Relaxed structures: Ti4SnSiN2

In Ti4SnSiN2, every Sn atom was replaced by Zr, Hf or Pb. Each began in the structure of Ti4SnSiN2, and the atoms and the lattice relaxed within its symmetry.

Ti4SnSiN2 (P-6m2), relaxed in PBEsol (our DFT code):
{"group": "P-6m2", "cell": {"a": 3.025, "c": 13.153}, "sites": [["N", "2h", "1/3", "2/3", 0.2611], ["Si", "1b", 0, 0, 0.5], ["Sn", "1e", "2/3", "1/3", 0], ["Ti", "2g", 0, 0, 0.1757], ["Ti", "2i", "2/3", "1/3", 0.3482]]}

Ti4SnSiN2 (P-6m2), relaxed in BEEF-vdW (VASP):
{"group": "P-6m2", "cell": {"a": 3.065, "c": 13.274}, "sites": [["N", "2h", "1/3", "2/3", 0.2621], ["Si", "1b", 0, 0, 0.5], ["Sn", "1e", "2/3", "1/3", 0], ["Ti", "2g", 0, 0, 0.1763], ["Ti", "2i", "2/3", "1/3", 0.3498]]}

Ti4SnSiN2 (P-6m2), relaxed in r2SCAN+SOC (our DFT code):
{"group": "P-6m2", "cell": {"a": 3.048, "c": 13.21}, "sites": [["N", "2h", "1/3", "2/3", 0.2614], ["Si", "1b", 0, 0, 0.5], ["Sn", "1e", "2/3", "1/3", 0], ["Ti", "2g", 0, 0, 0.1756], ["Ti", "2i", "2/3", "1/3", 0.3491]]}

Ti4SnSiN2 (P-6m2), relaxed in HSE06 (our DFT code):
{"group": "P-6m2", "cell": {"a": 3.028, "c": 13.151}, "sites": [["N", "2h", "1/3", "2/3", 0.2623], ["Si", "1b", 0, 0, 0.5], ["Sn", "1e", "2/3", "1/3", 0], ["Ti", "2g", 0, 0, 0.176], ["Ti", "2i", "2/3", "1/3", 0.3504]]}

Ti4ZrSiN2 (P-6m2), relaxed in PBEsol (our DFT code):
{"group": "P-6m2", "cell": {"a": 2.981, "c": 13.847}, "sites": [["N", "2h", "1/3", "2/3", 0.271], ["Si", "1b", 0, 0, 0.5], ["Ti", "2g", 0, 0, 0.1893], ["Ti", "2i", "2/3", "1/3", 0.3555], ["Zr", "1e", "2/3", "1/3", 0]]}

Ti4ZrSiN2 (P-6m2), relaxed in BEEF-vdW (VASP):
{"group": "P-6m2", "cell": {"a": 3.019, "c": 13.95}, "sites": [["N", "2h", "1/3", "2/3", 0.2713], ["Si", "1b", 0, 0, 0.5], ["Ti", "2g", 0, 0, 0.1887], ["Ti", "2i", "2/3", "1/3", 0.3565], ["Zr", "1e", "2/3", "1/3", 0]]}

Ti4ZrSiN2 (P-6m2), relaxed in r2SCAN+SOC (our DFT code):
{"group": "P-6m2", "cell": {"a": 3.007, "c": 13.927}, "sites": [["N", "2h", "1/3", "2/3", 0.2717], ["Si", "1b", 0, 0, 0.5], ["Ti", "2g", 0, 0, 0.1896], ["Ti", "2i", "2/3", "1/3", 0.3564], ["Zr", "1e", "2/3", "1/3", 0]]}

Ti4ZrSiN2 (P-6m2), relaxed in HSE06 (our DFT code):
{"group": "P-6m2", "cell": {"a": 2.995, "c": 13.861}, "sites": [["N", "2h", "1/3", "2/3", 0.2719], ["Si", "1b", 0, 0, 0.5], ["Ti", "2g", 0, 0, 0.1905], ["Ti", "2i", "2/3", "1/3", 0.3568], ["Zr", "1e", "2/3", "1/3", 0]]}

Ti4HfSiN2 (P-6m2), relaxed in PBEsol (our DFT code):
{"group": "P-6m2", "cell": {"a": 2.981, "c": 13.734}, "sites": [["Hf", "1e", "2/3", "1/3", 0], ["N", "2h", "1/3", "2/3", 0.2692], ["Si", "1b", 0, 0, 0.5], ["Ti", "2g", 0, 0, 0.1861], ["Ti", "2i", "2/3", "1/3", 0.3543]]}

Ti4HfSiN2 (P-6m2), relaxed in BEEF-vdW (VASP):
{"group": "P-6m2", "cell": {"a": 3.018, "c": 13.835}, "sites": [["Hf", "1e", "2/3", "1/3", 0], ["N", "2h", "1/3", "2/3", 0.2695], ["Si", "1b", 0, 0, 0.5], ["Ti", "2g", 0, 0, 0.1855], ["Ti", "2i", "2/3", "1/3", 0.3553]]}

Ti4HfSiN2 (P-6m2), relaxed in r2SCAN+SOC (our DFT code):
{"group": "P-6m2", "cell": {"a": 3.007, "c": 13.788}, "sites": [["Hf", "1e", "2/3", "1/3", 0], ["N", "2h", "1/3", "2/3", 0.2696], ["Si", "1b", 0, 0, 0.5], ["Ti", "2g", 0, 0, 0.1857], ["Ti", "2i", "2/3", "1/3", 0.3549]]}

Ti4HfSiN2 (P-6m2), relaxed in HSE06 (our DFT code):
{"group": "P-6m2", "cell": {"a": 2.998, "c": 13.743}, "sites": [["Hf", "1e", "2/3", "1/3", 0], ["N", "2h", "1/3", "2/3", 0.2704], ["Si", "1b", 0, 0, 0.5], ["Ti", "2g", 0, 0, 0.1874], ["Ti", "2i", "2/3", "1/3", 0.3557]]}

Ti4PbSiN2 (P-6m2), relaxed in PBEsol (our DFT code):
{"group": "P-6m2", "cell": {"a": 3.074, "c": 13.122}, "sites": [["N", "2h", "1/3", "2/3", 0.2641], ["Pb", "1e", "2/3", "1/3", 0], ["Si", "1b", 0, 0, 0.5], ["Ti", "2g", 0, 0, 0.1827], ["Ti", "2i", "2/3", "1/3", 0.3499]]}

Ti4PbSiN2 (P-6m2), relaxed in BEEF-vdW (VASP):
{"group": "P-6m2", "cell": {"a": 3.119, "c": 13.266}, "sites": [["N", "2h", "1/3", "2/3", 0.2655], ["Pb", "1e", "2/3", "1/3", 0], ["Si", "1b", 0, 0, 0.5], ["Ti", "2g", 0, 0, 0.1844], ["Ti", "2i", "2/3", "1/3", 0.3518]]}

Ti4PbSiN2 (P-6m2), relaxed in r2SCAN+SOC (our DFT code):
{"group": "P-6m2", "cell": {"a": 3.101, "c": 13.146}, "sites": [["N", "2h", "1/3", "2/3", 0.2637], ["Pb", "1e", "2/3", "1/3", 0], ["Si", "1b", 0, 0, 0.5], ["Ti", "2g", 0, 0, 0.1824], ["Ti", "2i", "2/3", "1/3", 0.3504]]}

Ti4PbSiN2 (P-6m2), relaxed in HSE06 (our DFT code):
{"group": "P-6m2", "cell": {"a": 3.082, "c": 13.097}, "sites": [["N", "2h", "1/3", "2/3", 0.2646], ["Pb", "1e", "2/3", "1/3", 0], ["Si", "1b", 0, 0, 0.5], ["Ti", "2g", 0, 0, 0.183], ["Ti", "2i", "2/3", "1/3", 0.3515]]}

Ti4PbSiN2 (P-6m2), held on the lattice of Ti4SnSiN2, relaxed in r2SCAN (our DFT code):
{"group": "P-6m2", "cell": {"a": 3.047, "c": 13.219}, "sites": [["N", "2h", "1/3", "2/3", 0.2641], ["Pb", "1e", "2/3", "1/3", 0], ["Si", "1b", 0, 0, 0.5], ["Ti", "2g", 0, 0, 0.1808], ["Ti", "2i", "2/3", "1/3", 0.3508]]}

Ti4PbSiN2 (P-6m2), held on the lattice of Ti4SnSiN2, relaxed in PBEsol (our DFT code):
{"group": "P-6m2", "cell": {"a": 3.025, "c": 13.152}, "sites": [["N", "2h", "1/3", "2/3", 0.2639], ["Pb", "1e", "2/3", "1/3", 0], ["Si", "1b", 0, 0, 0.5], ["Ti", "2g", 0, 0, 0.1806], ["Ti", "2i", "2/3", "1/3", 0.3501]]}

Ti4PbSiN2 (P-6m2), held on the lattice of Ti4SnSiN2, relaxed in BEEF-vdW (VASP):
{"group": "P-6m2", "cell": {"a": 3.065, "c": 13.273}, "sites": [["N", "2h", "1/3", "2/3", 0.2652], ["Pb", "1e", "2/3", "1/3", 0], ["Si", "1b", 0, 0, 0.5], ["Ti", "2g", 0, 0, 0.1821], ["Ti", "2i", "2/3", "1/3", 0.352]]}

Ti4PbSiN2 (P-6m2), held on the lattice of Ti4SnSiN2, relaxed in r2SCAN+SOC (our DFT code):
{"group": "P-6m2", "cell": {"a": 3.048, "c": 13.209}, "sites": [["N", "2h", "1/3", "2/3", 0.2636], ["Pb", "1e", "2/3", "1/3", 0], ["Si", "1b", 0, 0, 0.5], ["Ti", "2g", 0, 0, 0.1804], ["Ti", "2i", "2/3", "1/3", 0.3506]]}

Ti4PbSiN2 (P-6m2), held on the lattice of Ti4SnSiN2, relaxed in HSE06 (our DFT code):
{"group": "P-6m2", "cell": {"a": 3.028, "c": 13.148}, "sites": [["N", "2h", "1/3", "2/3", 0.2646], ["Pb", "1e", "2/3", "1/3", 0], ["Si", "1b", 0, 0, 0.5], ["Ti", "2g", 0, 0, 0.1808], ["Ti", "2i", "2/3", "1/3", 0.3518]]}
